SnSi5 (I-4m2)

SnSi5 was modelled from GeSi5 (I-4m2; itself made from Si by substitution) by replacing Ge by Sn.

Method
Structure relaxed by PBEsol in the program VASP. Also run on that structure: G0W0@PBE (VASP) and LAK (VASP). Relaxed separately: the machine-learned potential PET-OMat-S.

Computing times, on virtual CPUs of a shared server
Method | k-points | One run
PBEsol (VASP) | 6×6×6 | not given
LAK (VASP) | 6×6×6 | not given
PBE0@PBE (GPAW) | 4×4×4 | 4.8 min on 2 CPUs
G0W0@PBE (VASP) | 3×3×3 | not given
PET-OMat-S | n/a | under 1 s on 1 CPU
One run is the wall time to compute the 6-atom cell from scratch, at fixed geometry with those k-points, plus any analysis of its bands, orbitals and charges, which differs between methods.

The G0W0@PBE gap is rough, as its k-mesh is coarse.

Properties
Band gap (eV): PBEsol gives 0.17, G0W0@PBE gives 0.76, LAK gives 0.77
Formation energy (eV/atom): PBEsol gives 0.090, PET-OMat-S gives 0.095
Volume per atom (Å³): PBEsol gives 22.14, PET-OMat-S gives 22.62
Bulk modulus (GPa): PBEsol gives 81, PET-OMat-S gives 75
Harmonic-mean electron mass (m_e): LAK gives 0.298
Harmonic-mean hole mass (m_e): LAK gives 0.21
Shear modulus (GPa): PBEsol gives 50, PET-OMat-S gives 47

The PBEsol gap is so narrow that the bands may be crossed or inverted. The hybrid PBE0@PBE in the program GPAW disagrees on the band gap, giving 1.43 eV.

Stability
At 0 K, PBEsol finds no imaginary vibration at the zone centre. In PBEsol it is unstable against its elements.

Structure
The crystal is tetragonal (I-4m2). Its primitive cell in JSON:
{"lattice_angstrom": [[0.0, -3.9663, 0.0], [-3.9663, 0.0, 0.0], [1.9832, -1.9832, -8.4431]], "species": ["Si", "Si", "Si", "Si", "Si", "Sn"], "fractional": [[0.25, 0.25, 0.5], [0.8283, 0.1717, 0.3433], [0.5944, 0.9056, 0.8112], [0.1717, 0.8283, 0.6567], [0.9056, 0.5944, 0.1888], [0.5, 0.5, 0.0]]}